Relaxed structures: GaN

In GaN, one Ga atom in 16 was replaced by Ni, As or Se. All runs used one cell of 32 atoms, in which the atoms and the lattice relaxed.

Ni substituting for Ga in GaN (F-43m), 1 in 16, spin-polarized, relaxed in HSE06:
{"group": "I-43m", "cell": {"a": 8.989}, "sites": [["Ga", "6b", 0, 0, 0.5], ["Ga", "24g", 0.0006, 0.2496, 0.2496], ["N", "8c", 0.1244, 0.1244, 0.8756], ["N", "24g", 0.1247, 0.3747, 0.6253], ["Ni", "2a", 0, 0, 0]]}

Ni substituting for Ga in GaN (F-43m), 1 in 16, spin-polarized, relaxed in PBEsol:
{"group": "I-43m", "cell": {"a": 8.987}, "sites": [["Ga", "6b", 0, 0, 0.5], ["Ga", "24g", 0.0007, 0.2494, 0.2494], ["N", "8c", 0.1244, 0.1244, 0.8756], ["N", "24g", 0.1247, 0.3747, 0.6253], ["Ni", "2a", 0, 0, 0]]}

Ni substituting for Ga in GaN (F-43m), 1 in 16, spin-polarized, relaxed in r2SCAN:
{"group": "I-43m", "cell": {"a": 8.989}, "sites": [["Ga", "6b", 0, 0, 0.5], ["Ga", "24g", 0.0006, 0.2496, 0.2496], ["N", "8c", 0.1248, 0.1248, 0.8752], ["N", "24g", 0.1247, 0.3748, 0.6252], ["Ni", "2a", 0, 0, 0]]}

Ni substituting for Ga in GaN (F-43m), 1 in 16, spin-polarized, relaxed in r2SCAN+rVV10:
{"group": "I-43m", "cell": {"a": 8.97}, "sites": [["Ga", "6b", 0, 0, 0.5], ["Ga", "24g", 0.0006, 0.2496, 0.2496], ["N", "8c", 0.1247, 0.1247, 0.8753], ["N", "24g", 0.1247, 0.3748, 0.6252], ["Ni", "2a", 0, 0, 0]]}

As substituting for Ga in GaN (F-43m), 1 in 16, relaxed in HSE06:
{"group": "I-43m", "cell": {"a": 9.059}, "sites": [["As", "2a", 0, 0, 0], ["Ga", "6b", 0, 0, 0.5], ["Ga", "24g", 0.0002, 0.2524, 0.2524], ["N", "8c", 0.1343, 0.1343, 0.8657], ["N", "24g", 0.1237, 0.1237, 0.3747]]}

As substituting for Ga in GaN (F-43m), 1 in 16, relaxed in PBEsol:
{"group": "I-43m", "cell": {"a": 9.059}, "sites": [["As", "2a", 0, 0, 0], ["Ga", "6b", 0, 0, 0.5], ["Ga", "24g", 0.0005, 0.2524, 0.2524], ["N", "8c", 0.1343, 0.1343, 0.8657], ["N", "24g", 0.1237, 0.1237, 0.3747]]}

As substituting for Ga in GaN (F-43m), 1 in 16, relaxed in r2SCAN:
{"group": "I-43m", "cell": {"a": 9.061}, "sites": [["As", "2a", 0, 0, 0], ["Ga", "6b", 0, 0, 0.5], ["Ga", "24g", 0.0003, 0.2525, 0.2525], ["N", "8c", 0.1349, 0.1349, 0.8651], ["N", "24g", 0.1236, 0.1236, 0.3747]]}

As substituting for Ga in GaN (F-43m), 1 in 16, relaxed in r2SCAN+rVV10:
{"group": "I-43m", "cell": {"a": 9.041}, "sites": [["As", "2a", 0, 0, 0], ["Ga", "6b", 0, 0, 0.5], ["Ga", "24g", 0.0004, 0.2525, 0.2525], ["N", "8c", 0.1349, 0.1349, 0.8651], ["N", "24g", 0.1236, 0.1236, 0.3747]]}

Se substituting for Ga in GaN (F-43m), 1 in 16, spin-polarized, relaxed in HSE06:
{"group": "R3m", "cell": {"a": 12.831, "c": 7.834}, "sites": [["Ga", "9b", 0.0004, 0.5002, 0.9997], ["Ga", "9b", 0.0838, 0.1676, 0.6665], ["Ga", "9b", 0.1681, 0.084, 0.3382], ["Ga", "18c", 0.0003, 0.2534, 0.9966], ["N", "3a", 0, 0, 0.7268], ["N", "9b", 0.002, 0.501, 0.7506], ["N", "9b", 0.0838, 0.1677, 0.4156], ["N", "9b", 0.1841, 0.0921, 0.0882], ["N", "18c", 0.0845, 0.4165, 0.415], ["Se", "3a", 0, 0, 0.0566]]}

Se substituting for Ga in GaN (F-43m), 1 in 16, spin-polarized, relaxed in PBEsol:
{"group": "R3m", "cell": {"a": 12.832, "c": 7.838}, "sites": [["Ga", "9b", 0.0004, 0.5002, 0.9998], ["Ga", "9b", 0.0834, 0.1668, 0.6665], ["Ga", "9b", 0.168, 0.084, 0.3385], ["Ga", "18c", 0.0005, 0.2537, 0.9965], ["N", "3a", 0, 0, 0.7287], ["N", "9b", 0.002, 0.501, 0.7507], ["N", "9b", 0.0838, 0.1676, 0.4154], ["N", "9b", 0.185, 0.0925, 0.0889], ["N", "18c", 0.0846, 0.4166, 0.415], ["Se", "3a", 0, 0, 0.0522]]}

Se substituting for Ga in GaN (F-43m), 1 in 16, spin-polarized, relaxed in r2SCAN:
{"group": "R3m", "cell": {"a": 12.836, "c": 7.839}, "sites": [["Ga", "9b", 0.0004, 0.5002, 0.9998], ["Ga", "9b", 0.0838, 0.1675, 0.6663], ["Ga", "9b", 0.1682, 0.0841, 0.3385], ["Ga", "18c", 0.0004, 0.2536, 0.9966], ["N", "3a", 0, 0, 0.7245], ["N", "9b", 0.0021, 0.501, 0.7509], ["N", "9b", 0.0838, 0.1677, 0.4154], ["N", "9b", 0.1859, 0.093, 0.0891], ["N", "18c", 0.0846, 0.4165, 0.4151], ["Se", "3a", 0, 0, 0.0549]]}

Se substituting for Ga in GaN (F-43m), 1 in 16, spin-polarized, relaxed in r2SCAN+rVV10:
{"group": "R3m", "cell": {"a": 12.811, "c": 7.82}, "sites": [["Ga", "9b", 0.0005, 0.5002, 0.9998], ["Ga", "9b", 0.0837, 0.1675, 0.6666], ["Ga", "9b", 0.1682, 0.0841, 0.3385], ["Ga", "18c", 0.0005, 0.2537, 0.9964], ["N", "3a", 0, 0, 0.7263], ["N", "9b", 0.0021, 0.5011, 0.7508], ["N", "9b", 0.0838, 0.1676, 0.4156], ["N", "9b", 0.186, 0.093, 0.0889], ["N", "18c", 0.0846, 0.4165, 0.4149], ["Se", "3a", 0, 0, 0.0551]]}
